Computed properties of Pt5Si (P-62m)

This crystal was built from Ni5Si (P-62m) by replacing Ni by Pt.

PBEsol: plane-wave DFT (VASP), gave the structure
HSE06: hybrid DFT (VASP), at the PBEsol geometry
PET-OMat-S: machine-learned potential, relaxed for itself
r2SCAN: meta-GGA DFT (GPAW), at the PBEsol geometry

Computing times, on virtual CPUs of a shared AMD EPYC server
Method | k-points | One run
PBEsol (VASP) | 10×10×9 | not given
r2SCAN (GPAW) | 10×10×9 | 2.9 min on 8 CPUs
MVS (VASP) | 10×10×9 | not given
HSE06 (VASP) | 8×8×8 | not given
PET-OMat-S | n/a | under 1 s on 1 CPU
One run is the wall time to compute the 6-atom cell from scratch, at fixed geometry with those k-points, plus any analysis of its bands, orbitals and charges, which differs between methods. HSE06 (VASP) takes its exact exchange from every second k-point along each axis.

A machine-learned potential finds that this structure, once disturbed, distorts and gains at least 141 meV per atom. HSE06 tends to make a metal's bands too wide and its moments too large, so a GGA is often nearer to measurement. The density of states is a broadened average over interpolated bands, and can be 20% or more from the value at the Fermi level itself.

The crystal is hexagonal (P-62m). Its primitive cell in POSCAR format:
Pt5Si
1.0
4.7487 0 0
-2.3744 4.1125 0
0 0 4.5059
Si Pt
1 5
Direct
0 0 0
0.3333 0.6667 0
0.6667 0.3333 0
0.3306 0 0.5
0.6694 0.6694 0.5
0 0.3306 0.5

Property | Method and value
Formation energy (eV/atom) | PBEsol gives −0.173, PET-OMat-S gives −0.131
Volume per atom (Å³) | PBEsol gives 14.67, PET-OMat-S gives 15.21
Density of states at E_F (states/eV per atom) | PBEsol gives 0.90, HSE06 gives 0.54, r2SCAN gives 0.81

It has no band gap in PBEsol, and the states at the Fermi level are mainly Pt d. It has none in HSE06 either.

At 0 K, PET-OMat-S finds it unstable, with imaginary vibration at the zone centre (down to 36i cm⁻¹).